Relaxed structures: Sr2MgGa2As4

In Sr2MgGa2As4, a fraction x of the Sr atoms was replaced by Ba. Every composition used one cell of 9 atoms with 2 of these sites, and the atoms and the lattice relaxed.

BaSrMgGa2As4 (Cm), relaxed in PBEsol (GPAW):
{"group": "Cm", "cell": {"a": 15.457, "b": 4.146, "c": 7.222, "beta": 109.09}, "sites": [["As", "2a", 0.0129, 0.5, 0.7501], ["As", "2a", 0.2079, 0, 0.1986], ["As", "2a", 0.2868, 0.5, 0.8053], ["As", "2a", 0.4915, 0, 0.2447], ["Ba", "2a", 0.3727, 0.5, 0.4416], ["Ga", "2a", 0.1667, 0.5, 0.989], ["Ga", "2a", 0.3331, 0, 0.015], ["Mg", "2a", 0.0035, 0, 0.0005], ["Sr", "2a", 0.125, 0, 0.5552]]}

Ba2MgGa2As4 (C2/m), relaxed in PBEsol (GPAW):
{"group": "C2/m", "cell": {"a": 15.6, "b": 4.18, "c": 7.317, "beta": 109.0}, "sites": [["As", "4i", 0.0106, 0.5, 0.7586], ["As", "4i", 0.2091, 0, 0.1896], ["Ba", "4i", 0.1264, 0, 0.5593], ["Ga", "4i", 0.1666, 0.5, 0.9846], ["Mg", "2a", 0, 0, 0]]}
